Relaxed structures: Fe11Si5

In Fe11Si5, one Si atom in 10 (site 3 of 3) was replaced by In or Pb. All runs used one cell of 32 atoms, in which the atoms and the lattice relaxed.

In substituting for Si (site 3 of 3) in Fe11Si5 (Pm-3m), 1 in 10, spin-polarized, relaxed in PBEsol:
{"group": "I4/mmm", "cell": {"a": 7.823, "c": 11.166}, "sites": [["Fe", "4d", 0, 0.5, 0.25], ["Fe", "8h", 0.2498, 0.2498, 0], ["Fe", "16n", 0, 0.2459, 0.3752], ["Fe", "16n", 0, 0.2586, 0.1327], ["In", "2a", 0, 0, 0], ["Si", "2b", 0, 0, 0.5], ["Si", "4c", 0, 0.5, 0], ["Si", "4e", 0, 0, 0.2528], ["Si", "8f", 0.25, 0.25, 0.25]]}

Pb substituting for Si (site 3 of 3) in Fe11Si5 (Pm-3m), 1 in 10, spin-polarized, relaxed in PBEsol:
{"group": "I4/mmm", "cell": {"a": 7.836, "c": 11.237}, "sites": [["Fe", "4d", 0, 0.5, 0.25], ["Fe", "8h", 0.2483, 0.2483, 0.5], ["Fe", "16n", 0, 0.2467, 0.3755], ["Fe", "16n", 0, 0.2586, 0.1339], ["Pb", "2a", 0, 0, 0], ["Si", "2b", 0, 0, 0.5], ["Si", "4c", 0, 0.5, 0], ["Si", "4e", 0, 0, 0.2568], ["Si", "8f", 0.25, 0.25, 0.25]]}
